Relaxed structures: Zn8SSe7

In Zn8SSe7, one Zn atom in 24 (site 3 of 6) was replaced by Al, Fe or Cd. All runs used one cell of 48 atoms, in which the atoms and the lattice relaxed.

Zn8SSe7 (P1), relaxed in r2SCAN:
48
Lattice="-6.5293 -3.9745 6.8844 6.5297 -3.9746 6.8849 0.0002 7.9497 6.885" pbc="T T T"
Zn 0.013 0 1.163
Zn -0.015 -2.049 4.624
Se 2.446 -1.985 4.602
Zn -0.015 2.048 4.624
Zn -3.244 0 5.74
Se -0.804 0 5.739
Zn 3.347 0 5.732
S -0.82 3.975 5.726
Zn -0.043 -3.975 7.948
Zn -0.043 3.975 7.948
Se -4.064 -3.974 8.02
Se 2.414 -3.974 8.02
Se -4.115 0.001 8.02
Zn 0.013 0 8.048
Se 2.465 0.001 8.02
Se 2.414 3.975 8.02
Zn -3.272 -1.977 9.181
Se -0.821 -2.002 9.184
Zn 3.257 -1.997 9.181
Se 5.709 -1.972 9.185
Zn -3.272 1.978 9.181
Se -0.821 2.002 9.184
Zn 3.257 1.998 9.181
Se -0.821 5.947 9.185
Se 2.446 -5.964 11.487
Zn -0.015 -5.901 11.509
Se -4.083 -1.989 11.486
Zn -0.015 -2.048 11.509
Se 2.446 -1.985 11.487
Se -4.084 1.99 11.487
Zn -0.015 2.049 11.509
Se 2.446 1.986 11.487
S -0.82 -3.975 12.611
Zn -3.244 0.001 12.625
Se -0.804 0 12.624
Zn 3.347 0 12.617
Zn -3.183 3.975 12.617
S -0.82 3.975 12.611
Zn 3.286 3.975 12.625
Se 5.726 3.975 12.624
Zn -0.043 -3.974 14.832
Zn 0.013 0 14.933
Se 2.465 0.001 14.905
Se -0.82 -2.002 16.069
Zn -3.272 1.978 16.066
Se -0.82 2.003 16.069
Zn 3.258 1.998 16.066
Zn -0.015 -2.048 18.394

Zn8SSe7 (P1), relaxed in PBEsol:
48
Lattice="-6.4909 -3.951 6.8441 6.4914 -3.951 6.8445 0.0002 7.903 6.8449" pbc="T T T"
Zn 0.013 0 1.157
Zn -0.016 -2.039 4.598
Se 2.431 -1.972 4.576
Zn -0.015 2.038 4.598
Zn -3.224 0.001 5.706
Se -0.797 0 5.705
Zn 3.33 0 5.698
S -0.815 3.951 5.692
Zn -0.046 -3.951 7.898
Zn -0.046 3.951 7.899
Se -4.039 -3.95 7.972
Se 2.398 -3.95 7.972
Se -4.093 0.001 7.972
Zn 0.013 0 8.001
Se 2.452 0.001 7.973
Se 2.398 3.952 7.973
Zn -3.254 -1.964 9.128
Se -0.816 -1.991 9.131
Zn 3.238 -1.986 9.128
Se 5.676 -1.96 9.131
Zn -3.254 1.966 9.128
Se -0.816 1.991 9.131
Zn 3.238 1.987 9.128
Se -0.816 5.912 9.132
Zn -0.015 -5.864 11.442
Se 2.431 -5.928 11.42
Se -4.06 -1.977 11.42
Zn -0.015 -2.038 11.443
Se 2.431 -1.972 11.42
Se -4.06 1.979 11.42
Zn -0.015 2.039 11.443
Se 2.431 1.974 11.42
S -0.815 -3.951 12.536
Se -0.797 0 12.55
Zn 3.33 0.001 12.543
Zn -3.161 3.952 12.543
S -0.815 3.951 12.537
Se 5.694 3.951 12.55
Zn -3.224 0.001 12.551
Zn 3.268 3.952 12.551
Zn -0.046 -3.951 14.743
Zn 0.014 0 14.846
Se 2.452 0.001 14.817
Se -0.815 -1.991 15.976
Zn -3.253 1.966 15.972
Se -0.815 1.991 15.976
Zn 3.238 1.988 15.972
Zn -0.015 -2.038 18.287

Zn8SSe7 (started in P1), relaxed in HSE06:
{"group": "Cm", "cell": {"a": 13.128, "b": 8.004, "c": 6.931, "beta": 90.0}, "sites": [["S", "2a", 0.4373, 0, 0.1682], ["Se", "2a", 0.1851, 0.5, 0.8351], ["Se", "2a", 0.1888, 0, 0.835], ["Se", "2a", 0.4385, 0.5, 0.1664], ["Se", "4b", 0.1874, 0.2498, 0.3316], ["Se", "4b", 0.4372, 0.2481, 0.666], ["Zn", "2a", 0.0008, 0, 0.8311], ["Zn", "2a", 0.2515, 0.5, 0.1663], ["Zn", "2a", 0.256, 0, 0.1674], ["Zn", "2a", 0.4966, 0, 0.8453], ["Zn", "4b", 0.2493, 0.2512, 0.6665], ["Zn", "4b", 0.4987, 0.2425, 0.3285]]}

Al substituting for Zn (site 3 of 6) in Zn8SSe7 (P1), 1 in 24, relaxed in r2SCAN:
48
Lattice="-6.5443 -3.9974 6.9251 6.5447 -3.9975 6.9254 0.0001 7.9715 6.9118" pbc="T T T"
Zn -0.029 -0.005 1.185
Zn -0.055 -2.058 4.639
Se 2.469 -2.001 4.594
Zn -0.031 2.053 4.651
Zn -3.248 -0.011 5.764
Se -0.797 -0.008 5.769
Zn 3.378 0.03 5.772
S -0.818 3.987 5.758
Zn -0.052 -3.962 7.972
Se 2.472 -0.009 8.05
Zn -0.086 3.989 7.987
Se -4.063 -4.026 8.083
Se 2.41 -3.995 8.056
Se -4.114 -0.027 8.055
Zn 0.008 -0.004 8.086
Se 2.439 4.009 8.076
Se -0.813 -2.013 9.242
Zn 3.265 -2.012 9.232
Se 5.729 -1.986 9.238
Zn -3.28 1.969 9.214
Se -0.815 2.005 9.227
Zn 3.286 1.963 9.247
Se -0.842 5.961 9.227
Zn -3.262 -1.969 9.267
Se 2.464 -2.012 11.547
Se -4.091 1.98 11.533
Se 2.453 1.969 11.541
Se 2.44 -6.007 11.554
Zn -0.025 -5.932 11.62
Zn 0.001 -2.072 11.572
Se -4.098 -2.001 11.567
Zn -0.015 2.045 11.558
Zn -3.18 3.967 12.639
S -0.812 -3.993 12.689
Zn -3.23 0.003 12.663
Se -0.796 -0.01 12.681
Zn 3.353 -0.022 12.688
Zn 3.307 3.937 12.694
S -0.816 3.979 12.666
Se 5.75 3.971 12.694
Zn -0.035 -4.011 14.919
Zn 0.005 -0.05 14.989
Se 2.459 -0.02 14.983
Al -3.285 1.973 16.148
Zn 3.235 1.987 16.145
Se -0.812 -2.032 16.163
Se -0.857 1.997 16.153
Zn -0.016 -2.086 18.497

Al substituting for Zn (site 3 of 6) in Zn8SSe7 (P1), 1 in 24, relaxed in PBEsol:
48
Lattice="-6.5027 -3.9743 6.884 6.5024 -3.9743 6.8837 -0.0002 7.9281 6.872" pbc="T T T"
Zn -0.028 -0.003 1.179
Zn -0.055 -2.046 4.615
Se 2.448 -1.989 4.582
Zn -0.032 2.045 4.626
Zn -3.226 -0.011 5.729
Se -0.791 -0.006 5.736
Zn 3.358 0.029 5.736
S -0.814 3.966 5.724
Zn -0.056 -3.94 7.925
Zn -0.089 3.967 7.939
Se -4.04 -3.99 8.024
Se 2.394 -3.972 8.008
Se -4.09 -0.024 8.006
Zn 0.007 -0.003 8.04
Se 2.457 -0.01 8.002
Se 2.415 3.973 8.019
Zn -3.243 -1.957 9.21
Se -0.808 -2 9.189
Zn 3.243 -2.002 9.176
Se 5.692 -1.972 9.185
Zn -3.26 1.958 9.159
Se -0.81 1.995 9.175
Zn 3.263 1.955 9.191
Se -0.833 5.929 9.174
Se 2.426 -5.971 11.484
Zn -0.001 -2.059 11.506
Se -4.073 -1.99 11.496
Se 2.448 -1.999 11.478
Se -4.066 1.971 11.465
Zn -0.017 2.038 11.494
Se 2.437 1.958 11.474
Zn -0.025 -5.895 11.551
S -0.807 -3.968 12.614
Zn -3.209 0.003 12.587
Se -0.788 -0.008 12.606
Zn 3.332 -0.021 12.612
Zn -3.157 3.946 12.564
Zn 3.286 3.916 12.619
S -0.81 3.958 12.592
Se 5.715 3.951 12.619
Zn -0.04 -3.986 14.828
Zn 0.005 -0.046 14.903
Se 2.446 -0.019 14.893
Zn 3.216 1.978 16.049
Se -0.806 -2.019 16.068
Al -3.267 1.963 16.051
Se -0.836 1.988 16.059
Zn -0.018 -2.072 18.39

Al substituting for Zn (site 3 of 6) in Zn8SSe7 (P1), 1 in 24, relaxed in HSE06:
48
Lattice="-6.5759 -4.0196 6.9636 6.577 -4.0199 6.9644 0.0002 8.0412 6.965" pbc="T T T"
Zn -0.031 -0.007 1.193
Se 2.488 -2.005 4.612
Zn -0.056 -2.067 4.662
Zn -0.031 2.072 4.683
Zn -3.264 -0.004 5.802
Se -0.799 -0.006 5.802
Zn 3.395 0.039 5.807
S -0.819 4.02 5.8
Zn -0.057 -3.982 8.019
Zn -0.085 4.029 8.044
Se -4.077 -4.053 8.137
Se 2.421 -4.011 8.103
Se -4.131 -0.014 8.11
Zn 0.008 0.004 8.134
Se 2.488 0.005 8.101
Se 2.457 4.061 8.139
Zn -3.279 -1.974 9.324
Se -0.817 -2.019 9.296
Zn 3.282 -2.015 9.287
Se 5.76 -1.995 9.293
Zn -3.296 1.998 9.275
Se -0.816 2.028 9.284
Zn 3.3 1.993 9.308
Se -0.846 6.013 9.29
Se 2.452 -6.035 11.624
Zn 0.002 -2.072 11.641
Se -4.114 -1.997 11.639
Se 2.48 -2.01 11.619
Se -4.109 2.013 11.61
Se 2.469 2.002 11.618
Zn -0.016 2.072 11.632
Zn -0.029 -5.966 11.684
Zn -3.246 0.022 12.745
Zn -3.196 4.012 12.725
S -0.818 4.021 12.747
S -0.813 -4.011 12.762
Se -0.798 0.002 12.76
Zn 3.367 -0.006 12.77
Zn 3.322 3.985 12.778
Se 5.779 4.013 12.778
Zn -0.035 -4.026 15.008
Zn 0.001 -0.034 15.083
Se 2.471 0.002 15.08
Se -0.814 -2.034 16.259
Al -3.302 2.008 16.252
Se -0.872 2.027 16.254
Zn 3.248 2.023 16.25
Zn -0.017 -2.079 18.61

Fe substituting for Zn (site 3 of 6) in Zn8SSe7 (P1), 1 in 24, spin-polarized, relaxed in r2SCAN:
48
Lattice="-6.5344 -3.9855 6.8882 6.5277 -3.9788 6.8858 0.0028 7.9498 6.8786" pbc="T T T"
Zn 0.015 -0.001 1.161
Zn -0.02 -2.053 4.632
Se 2.438 -2.004 4.605
Zn -0.015 2.047 4.623
Zn -3.246 -0.004 5.74
Se -0.807 -0.001 5.739
Zn 3.345 -0.008 5.728
S -0.822 3.974 5.719
Zn -0.04 -3.98 7.948
Zn -0.048 3.964 7.94
Se -4.059 -3.971 8.017
Se 2.416 -3.985 8.024
Se -4.12 -0.001 8.02
Zn 0.011 -0.006 8.048
Se 2.464 -0.013 8.017
Se 2.406 3.962 8.025
Zn -3.275 -1.974 9.182
Se -0.823 -2.008 9.184
Zn 3.258 -2.007 9.182
Se 5.711 -1.976 9.183
Zn -3.276 1.971 9.185
Se -0.824 1.996 9.184
Zn 3.257 1.983 9.178
Se -0.814 5.944 9.178
Se 2.444 -5.972 11.486
Zn -0.017 -5.907 11.507
Zn -0.021 -2.058 11.51
Se -4.088 -2.004 11.49
Se 2.441 -1.995 11.486
Se -4.087 1.977 11.491
Zn -0.016 2.041 11.508
Se 2.446 1.976 11.485
S -0.826 -3.986 12.612
Zn -3.249 -0.014 12.629
Se -0.809 -0.008 12.624
Zn 3.343 -0.01 12.616
Zn -3.184 3.971 12.607
S -0.821 3.968 12.607
Zn 3.29 3.965 12.625
Se 5.732 3.976 12.617
Zn -0.05 -3.985 14.835
Zn 0.012 -0.003 14.931
Se 2.465 -0.01 14.906
Se -0.825 -2.01 16.068
Fe -3.288 1.971 16.057
Se -0.825 2 16.064
Zn 3.262 1.988 16.062
Zn -0.021 -2.063 18.393

Fe substituting for Zn (site 3 of 6) in Zn8SSe7 (P1), 1 in 24, spin-polarized, relaxed in PBEsol:
48
Lattice="-6.4906 -3.9502 6.8412 6.4899 -3.9492 6.841 0.0005 7.8999 6.8414" pbc="T T T"
Zn 0.018 0 1.156
Se 2.437 -1.974 4.547
Zn -0.011 -2.04 4.599
Zn -0.016 2.038 4.596
Zn -3.223 0 5.703
Se -0.797 -0.001 5.701
Zn 3.328 -0.005 5.691
S -0.815 3.95 5.688
Zn -0.046 -3.955 7.898
Zn -0.042 3.947 7.892
Se -4.03 -3.969 7.985
Se 2.397 -3.949 7.968
Se -4.093 0.001 7.968
Zn 0.012 -0.002 7.997
Se 2.45 0.002 7.965
Se 2.404 3.972 7.982
Zn -3.255 -1.963 9.122
Se -0.817 -1.992 9.126
Zn 3.237 -1.983 9.123
Se 5.676 -1.959 9.126
Zn -3.252 1.965 9.126
Se -0.814 1.989 9.127
Zn 3.235 1.99 9.12
Se -0.813 5.908 9.127
Zn -0.016 -5.861 11.431
Se 2.43 -5.928 11.415
Se -4.061 -1.978 11.415
Zn -0.017 -2.038 11.437
Se 2.43 -1.971 11.415
Se -4.06 1.977 11.417
Zn -0.016 2.037 11.44
Se 2.431 1.974 11.414
S -0.817 -3.951 12.528
Zn -3.227 -0.002 12.549
Se -0.8 -0.001 12.545
Zn 3.329 0.002 12.537
Zn -3.163 3.95 12.542
S -0.815 3.949 12.533
Zn 3.267 3.953 12.544
Se 5.695 3.952 12.543
Zn -0.048 -3.948 14.734
Zn 0.014 0.006 14.841
Se 2.451 0.003 14.812
Se -0.817 -1.988 15.966
Fe -3.258 1.966 15.963
Se -0.844 1.99 15.968
Zn 3.243 1.987 15.965
Zn -0.017 -2.036 18.276

Fe substituting for Zn (site 3 of 6) in Zn8SSe7 (P1), 1 in 24, spin-polarized, relaxed in HSE06:
48
Lattice="-6.5701 -4.0128 6.9373 6.5642 -4.0066 6.9353 0.0027 8.0076 6.9295" pbc="T T T"
Zn 0.01 0.001 1.168
Zn -0.024 -2.066 4.665
Se 2.448 -2.015 4.653
Zn -0.016 2.061 4.655
Zn -3.265 -0.002 5.782
Se -0.81 0.001 5.782
Zn 3.361 -0.005 5.774
S -0.825 4.003 5.761
Zn -0.038 -4.005 8.006
Zn -0.052 3.993 7.999
Se -4.086 -3.989 8.068
Se 2.434 -4.013 8.083
Se -4.14 0.001 8.078
Zn 0.009 -0.004 8.106
Se 2.478 -0.012 8.078
Se 2.417 3.978 8.074
Zn -3.294 -1.987 9.246
Zn 3.275 -2.02 9.249
Se 5.743 -1.988 9.249
Zn 3.273 1.996 9.246
Se -0.816 5.989 9.245
Se -0.825 -2.021 9.25
Zn -3.295 1.987 9.251
Se -0.828 2.011 9.252
Se 2.462 -6.012 11.568
Zn -0.015 -5.95 11.592
Zn -0.022 -2.07 11.592
Se -4.108 -2.018 11.569
Se 2.456 -2.008 11.569
Se -4.107 1.993 11.573
Se 2.461 1.992 11.57
Zn -0.017 2.056 11.591
S -0.828 -4.012 12.704
Zn -3.268 -0.014 12.716
Se -0.811 -0.007 12.715
Zn 3.359 -0.009 12.706
Zn -3.205 4.002 12.697
S -0.824 3.997 12.7
Zn 3.306 3.994 12.72
Se 5.764 4.005 12.708
Zn -0.051 -4.011 14.944
Zn 0.013 -0.004 15.038
Se 2.482 -0.008 15.013
Se -0.828 -2.023 16.184
Fe -3.306 1.985 16.176
Se -0.812 2.016 16.181
Zn 3.279 2.004 16.179
Zn -0.021 -2.074 18.525

Cd substituting for Zn (site 3 of 6) in Zn8SSe7 (P1), 1 in 24, relaxed in r2SCAN:
48
Lattice="-6.5505 -3.9898 6.9101 6.5491 -3.9871 6.9103 0.0018 7.9766 6.91" pbc="T T T"
Zn -0.025 0.018 1.153
Zn -0.01 2.056 4.637
Zn -0.053 -2.051 4.665
Se 2.397 -1.989 4.767
S -0.831 3.988 5.731
Zn -3.256 0.016 5.769
Se -0.815 0.017 5.771
Zn 3.359 0.017 5.789
Zn -0.011 -3.973 7.969
Se -4.133 -3.87 7.971
Se -4.137 0.028 8.048
Se 2.368 3.854 7.967
Zn -0.08 3.965 7.964
Se 2.447 -3.994 8.068
Zn 0.011 0.001 8.084
Se 2.467 -0.013 8.074
Zn -3.279 -1.952 9.194
Se -0.824 -2.012 9.214
Zn 3.268 -2.008 9.226
Se 5.718 -1.967 9.223
Zn -3.285 1.99 9.222
Se -0.834 2 9.231
Zn 3.268 1.974 9.23
Se -0.8 5.965 9.217
Se 2.481 -5.967 11.524
Zn -0.023 -2.056 11.549
Se -4.094 -2.02 11.498
Se 2.443 -1.99 11.529
Se -4.098 1.993 11.531
Se 2.451 1.998 11.536
Zn 0.02 -5.917 11.57
Zn -0.015 2.052 11.555
Zn -3.254 -0.026 12.63
Zn -3.189 3.996 12.635
S -0.822 -3.989 12.661
Se -0.807 -0.003 12.672
Zn 3.354 -0.002 12.651
S -0.826 3.978 12.665
Zn 3.3 3.975 12.698
Se 5.739 3.992 12.654
Zn -0.05 -3.983 14.891
Zn 0.047 -0.017 14.977
Se 2.5 -0.001 14.953
Se -0.825 -2.003 16.128
Cd -3.294 1.972 16.125
Se -0.68 2.01 16.129
Zn 3.286 2 16.126
Zn -0.015 -2.056 18.458

Cd substituting for Zn (site 3 of 6) in Zn8SSe7 (P1), 1 in 24, relaxed in PBEsol:
48
Lattice="-6.5115 -3.9657 6.8686 6.5102 -3.9631 6.8689 0.0017 7.9288 6.8688" pbc="T T T"
Zn -0.025 0.016 1.148
Zn -0.054 -2.041 4.637
Zn -0.01 2.046 4.611
Se 2.383 -1.976 4.735
Zn -3.235 0.016 5.735
Se -0.808 0.016 5.735
S -0.825 3.964 5.697
Zn 3.343 0.018 5.752
Zn -0.015 -3.949 7.918
Se -4.107 -3.85 7.925
Se 2.353 3.834 7.921
Zn -0.083 3.943 7.915
Se 2.429 -3.969 8.018
Se -4.114 0.027 8
Zn 0.012 0.001 8.035
Se 2.454 -0.012 8.024
Zn -3.259 -1.94 9.14
Se -0.818 -2 9.159
Zn 3.248 -1.997 9.17
Se 5.685 -1.956 9.169
Zn -3.267 1.977 9.167
Se -0.829 1.988 9.176
Zn 3.249 1.965 9.176
Se -0.798 5.928 9.163
Se -4.069 -2.006 11.431
Zn 0.018 -5.879 11.503
Se 2.466 -5.932 11.456
Zn -0.023 -2.045 11.481
Se 2.428 -1.977 11.461
Se -4.073 1.981 11.463
Zn -0.015 2.042 11.486
Se 2.437 1.986 11.469
S -0.817 -3.965 12.584
Zn -3.232 -0.024 12.555
Se -0.8 -0.003 12.596
Zn 3.337 -0.002 12.575
Zn -3.167 3.971 12.56
S -0.821 3.954 12.588
Zn 3.282 3.952 12.62
Se 5.707 3.968 12.577
Zn -0.052 -3.959 14.799
Zn 0.046 -0.017 14.887
Se 2.486 0 14.863
Se -0.819 -1.992 16.032
Cd -3.273 1.96 16.029
Se -0.677 1.998 16.033
Zn 3.264 1.989 16.03
Zn -0.015 -2.046 18.349

Cd substituting for Zn (site 3 of 6) in Zn8SSe7 (P1), 1 in 24, relaxed in HSE06:
48
Lattice="-6.5839 -4.0163 6.955 6.5829 -4.014 6.9553 0.0016 8.0294 6.9546" pbc="T T T"
Zn -0.025 0.017 1.162
Zn -0.052 -2.065 4.693
Zn -0.012 2.068 4.667
Se 2.416 -2.004 4.787
Zn -3.273 0.015 5.806
Se -0.817 0.015 5.807
Zn 3.373 0.015 5.824
S -0.833 4.015 5.77
Zn -0.013 -4.001 8.023
Se -4.149 -3.904 8.029
Se 2.386 3.889 8.025
Zn -0.078 3.993 8.018
Se 2.46 -4.02 8.12
Se -4.155 0.025 8.1
Zn 0.008 0.001 8.136
Se 2.48 -0.013 8.125
Zn -3.298 -1.968 9.256
Se -0.827 -2.025 9.274
Zn 3.283 -2.021 9.285
Se 5.75 -1.981 9.282
Zn -3.303 2.002 9.281
Se -0.836 2.014 9.289
Zn 3.283 1.987 9.288
Se -0.805 6.005 9.277
Zn 0.016 -5.958 11.643
Se 2.493 -6.008 11.599
Zn -0.023 -2.069 11.623
Se -4.114 -2.031 11.576
Se 2.458 -2.004 11.604
Se -4.116 2.005 11.605
Se 2.466 2.01 11.61
Zn -0.016 2.065 11.629
S -0.825 -4.016 12.743
Zn -3.272 -0.025 12.715
Zn 3.369 -0.002 12.735
Zn -3.209 4.023 12.719
S -0.829 4.005 12.747
Se 5.77 4.018 12.737
Se -0.81 -0.003 12.754
Zn 3.315 4.001 12.778
Zn -0.05 -4.01 14.989
Zn 0.043 -0.016 15.074
Se 2.512 -0.002 15.051
Se -0.827 -2.017 16.233
Cd -3.311 1.987 16.229
Se -0.691 2.023 16.233
Zn 3.299 2.013 16.231
Zn -0.016 -2.069 18.577
